Mg2Cd3SeS4 (Cm)

This crystal was derived from Mg2Cd3Se5 (Cm; itself made from CdSe by substitution) by replacing 80% of the Se by S in an ordered pattern.

How was it computed?
Structure relaxed by PBEsol in our DFT code. Also run on that structure: the hybrid HSE06 (our DFT code). Relaxed separately: the machine-learned potential PET-OMat-S.

Computing times, on virtual CPUs of a shared AMD EPYC server
Method | k-points | One run
PBEsol (our DFT code) | 6×6×6 | 2.2 min on 1 CPU
r2SCAN (our DFT code) | 6×6×6 | 1.8 min on 1 CPU
SCAN+rVV10 (VASP) | 6×6×6 | not given
HSE06 (our DFT code) | 4×4×4 | 1.7 min on 2 CPUs
PET-OMat-S | n/a | under 1 s on 1 CPU
One run is the wall time to compute the 10-atom cell from scratch, at fixed geometry with those k-points, plus any analysis of its bands, orbitals and charges, which differs between methods.

The formation energy's elemental references include the S8 molecule.

Where are the atoms?
The crystal is monoclinic (Cm). Its primitive cell in extended XYZ format, in Å:
10
Lattice="0 -4.1165 0 -6.8177 2.0583 0.0028 -1.8557 2.0583 -8.7224" pbc="T T T"
Mg -6.17 0 -3.401
Mg -2.563 0 -5.256
S -0.598 -2.058 -1.302
S -6.164 0 -8.329
S -3.743 0 -3.111
S -3.076 -2.058 -6.494
Se -6.868 2.058 -4.741
Cd -8.662 0 -8.691
Cd -5.549 2.058 -7.006
Cd -3.07 -2.058 -1.807

What does the calculation predict?
Property | PBEsol | HSE06 | PET-OMat-S
Band gap (eV) | 1.65 | 2.81 | n/a
Formation energy (eV/atom) | −0.918 | n/a | −0.928
Volume per atom (Å³) | 24.48 | n/a | 25.62
Mean static permittivity | 8.5 | n/a | n/a
Bulk modulus (GPa) | 57 | n/a | 52

In PBEsol the gap is direct; the valence edge is mainly S p and Se p; the conduction edge is mainly Cd s and S s. The hybrid RS-DDH in our DFT code has no result, as it needs a permittivity, and no sound one was reached.

What is known of its stability?
At 0 K, PBEsol finds no imaginary vibration at the zone centre. Its PBEsol energy of mixing from Mg2Cd3Se5 and Mg2Cd3S5 in the Cm structure is +10 meV/atom.